Relaxed structures: Ba3Ta2O8

In Ba3Ta2O8, every Ba atom was replaced by Ca or Sr. Each began in the structure of Ba3Ta2O8, and the atoms and the lattice relaxed within its symmetry.

Ba3Ta2O8 (R-3m), relaxed in LDA (SIESTA):
{"group": "R-3m", "cell": {"a": 5.895, "c": 21.16}, "sites": [["Ba", "3a", 0, 0, 0], ["Ba", "6c", 0, 0, 0.2], ["O", "6c", 0, 0, 0.3195], ["O", "18h", 0.0059, 0.5029, 0.7688], ["Ta", "6c", 0, 0, 0.4061]]}

Ca3Ta2O8 (R-3m), unstable to distortion according to a learned potential, relaxed in LDA (SIESTA):
{"group": "R-3m", "cell": {"a": 5.745, "c": 18.578}, "sites": [["Ca", "3a", 0, 0, 0], ["Ca", "6c", 0, 0, 0.1878], ["O", "6c", 0, 0, 0.3042], ["O", "18h", 0.0182, 0.5091, 0.7663], ["Ta", "6c", 0, 0, 0.4018]]}

Sr3Ta2O8 (R-3m), unstable to distortion according to a learned potential, relaxed in LDA (SIESTA):
{"group": "R-3m", "cell": {"a": 5.77, "c": 19.945}, "sites": [["O", "6c", 0, 0, 0.3132], ["O", "18h", 0.0136, 0.5068, 0.7686], ["Sr", "3a", 0, 0, 0], ["Sr", "6c", 0, 0, 0.1958], ["Ta", "6c", 0, 0, 0.4047]]}

Sr3Ta2O8 (R-3m), held on the lattice of Ba3Ta2O8, relaxed in r2SCAN (our DFT code):
{"group": "R-3m", "cell": {"a": 6.074, "c": 21.344}, "sites": [["O", "6c", 0, 0, 0.3163], ["O", "18h", 0.0006, 0.5003, 0.7664], ["Sr", "3a", 0, 0, 0], ["Sr", "6c", 0, 0, 0.1968], ["Ta", "6c", 0, 0, 0.4032]]}

Sr3Ta2O8 (R-3m), held on the lattice of Ba3Ta2O8, relaxed in PBEsol (our DFT code):
{"group": "R-3m", "cell": {"a": 6.027, "c": 21.16}, "sites": [["O", "6c", 0, 0, 0.3155], ["O", "18h", 0.0033, 0.5017, 0.7667], ["Sr", "3a", 0, 0, 0], ["Sr", "6c", 0, 0, 0.1963], ["Ta", "6c", 0, 0, 0.4032]]}

Sr3Ta2O8 (R-3m), held on the lattice of Ba3Ta2O8, relaxed in LDA (SIESTA):
{"group": "R-3m", "cell": {"a": 5.895, "c": 21.16}, "sites": [["O", "6c", 0, 0, 0.3164], ["O", "18h", 0.0073, 0.5036, 0.7677], ["Sr", "3a", 0, 0, 0], ["Sr", "6c", 0, 0, 0.1974], ["Ta", "6c", 0, 0, 0.4038]]}
